SrCuAg (P-6m2)

SrCuAg was built from SrAuAg (P-6m2) by replacing Au by Cu.

Method
Our DFT code relaxed the cell in r2SCAN, with our DFT code's soft PAW datasets, plane waves to 500 eV, Gaussian smearing of 0.1 eV. A copy was also relaxed with PBEsol (our DFT code).

Computing times, on virtual CPUs of a shared AMD EPYC server
Method | k-points | One run
r2SCAN (our DFT code) | 9×9×9 | 26 s on 1 CPU
PBEsol (our DFT code) | 9×9×9 | 20 s on 1 CPU
rSCAN (GPAW) | 9×9×9 | not given
mBEEF (VASP) | 9×9×9 | not given
HSE06 (our DFT code) | 7×7×7 | 44 s on 2 CPUs
One run is the wall time to compute the 3-atom cell from scratch, at fixed geometry with those k-points, plus any analysis of its bands, orbitals and charges, which differs between methods.

The plasma energy is the unscreened one, from the bands' slopes on the Fermi surface, which was sampled on a fine grid of its own, and not on the k-mesh. It is not the plasmon's energy, which is shifted by transitions between bands. Among metals that have been measured, Drude fits to optical data mostly come within 10% of such values for simple and noble metals. They are up to about 40% lower for transition metals and their compounds, and lower still for strongly correlated ones. The mean over directions is a root mean square. The resistivity is only the part that phonons cause in a perfect, ordered crystal, by the Boltzmann equation with harmonic phonons and no thermal expansion. In tests, half of 74 compounds measured 1.1 to 2 times r2SCAN's value, or 1.2 to 2.1 times PBEsol's, in part from their defects. A quarter measured more, carbides often several times as much, and a few about a third less than was computed. The mean over directions is the inverse of the mean conductivity, and is near a polycrystal's value.

Properties
Method | Formation energy (eV/atom) | Volume per atom (Å³) | Resistivity from phonons at 300 K (mean over directions), in μΩ cm | Drude plasma energy (mean over directions), in eV
r2SCAN | −0.139 | 24.36 | 8.6 | 5.27
PBEsol | −0.114 | 23.47 | 8.7 | 5.19

It has no band gap in r2SCAN. It has none in HSE06 either.

Stability
At 0 K, r2SCAN finds no imaginary vibration in a supercell of 81 atoms.

Structure
The crystal is hexagonal, P-6m2 (No. 187), with a = 4.504 Å, c = 4.159 Å. Its sites are Sr 1a (0, 0, 0); Ag 1d (1/3, 2/3, 1/2); Cu 1f (2/3, 1/3, 1/2).